Relaxed structures: Pt6CoNiSi8

Biaxial strain was applied to Pt6CoNiSi8 in the (001) plane. Positive strain is tensile. Indices refer to the conventional cell of the ordered crystal (Cm). The atoms and the rest of the lattice relaxed, so that the only stress is the imposed one.

Pt6CoNiSi8 (Cm), +1% biaxial strain in the (001) plane, relaxed in PBEsol (VASP):
{"group": "Cm", "cell": {"a": 11.863, "b": 7.142, "c": 5.381, "beta": 90.22}, "sites": [["Co", "2a", 0.2772, 0, 0.0015], ["Ni", "2a", 0.2222, 0.5, 0.4997], ["Pt", "2a", 0.2263, 0, 0.5003], ["Pt", "2a", 0.273, 0.5, 0.9973], ["Pt", "4b", 0.0322, 0.2532, 0.5024], ["Pt", "4b", 0.4682, 0.2509, 0.0012], ["Si", "2a", 0.0831, 0.5, 0.1893], ["Si", "2a", 0.0937, 0, 0.1611], ["Si", "2a", 0.4085, 0.5, 0.6601], ["Si", "2a", 0.4152, 0, 0.6973], ["Si", "4b", 0.1719, 0.2382, 0.826], ["Si", "4b", 0.328, 0.2553, 0.3171]]}

Pt6CoNiSi8 (Cm), +2% biaxial strain in the (001) plane, relaxed in PBEsol (VASP):
{"group": "Cm", "cell": {"a": 11.98, "b": 7.213, "c": 5.336, "beta": 90.22}, "sites": [["Co", "2a", 0.2235, 0.5, 0.9989], ["Ni", "2a", 0.2773, 0, 0.5006], ["Pt", "2a", 0.2276, 0, 0.0029], ["Pt", "2a", 0.2729, 0.5, 0.5002], ["Pt", "4b", 0.0315, 0.2492, 0.9982], ["Pt", "4b", 0.4681, 0.2474, 0.497], ["Si", "2a", 0.0845, 0.5, 0.302], ["Si", "2a", 0.0913, 0, 0.3394], ["Si", "2a", 0.4067, 0.5, 0.8387], ["Si", "2a", 0.4171, 0, 0.8092], ["Si", "4b", 0.1724, 0.2448, 0.6838], ["Si", "4b", 0.3276, 0.2616, 0.1751]]}

Pt6CoNiSi8 (Cm), +3% biaxial strain in the (001) plane, relaxed in PBEsol (VASP):
{"group": "Cm", "cell": {"a": 12.098, "b": 7.283, "c": 5.299, "beta": 90.22}, "sites": [["Co", "2a", 0.2756, 0, 0.0005], ["Ni", "2a", 0.2234, 0.5, 0.4989], ["Pt", "2a", 0.2282, 0, 0.4991], ["Pt", "2a", 0.2716, 0.5, 0.9968], ["Pt", "4b", 0.0317, 0.2521, 0.5036], ["Pt", "4b", 0.4687, 0.2505, 0.0025], ["Si", "2a", 0.0826, 0.5, 0.1928], ["Si", "2a", 0.0928, 0, 0.162], ["Si", "2a", 0.4088, 0.5, 0.6616], ["Si", "2a", 0.4159, 0, 0.6992], ["Si", "4b", 0.1728, 0.2386, 0.8235], ["Si", "4b", 0.3273, 0.2554, 0.3149]]}

Pt6CoNiSi8 (Cm), +3% biaxial strain in the (001) plane, other dimensions held, relaxed in PBEsol (VASP):
{"group": "Cm", "cell": {"a": 12.098, "b": 7.283, "c": 5.429, "beta": 90.22}, "sites": [["Co", "2a", 0.2755, 0, 0.9976], ["Ni", "2a", 0.2242, 0.5, 0.4957], ["Pt", "2a", 0.2277, 0, 0.4967], ["Pt", "2a", 0.2714, 0.5, 0.9944], ["Pt", "4b", 0.0312, 0.2532, 0.5063], ["Pt", "4b", 0.4691, 0.2503, 0.0049], ["Si", "2a", 0.0828, 0.5, 0.1937], ["Si", "2a", 0.0933, 0, 0.1628], ["Si", "2a", 0.4089, 0.5, 0.6635], ["Si", "2a", 0.4155, 0, 0.7006], ["Si", "4b", 0.1721, 0.2379, 0.8227], ["Si", "4b", 0.3279, 0.2552, 0.3136]]}
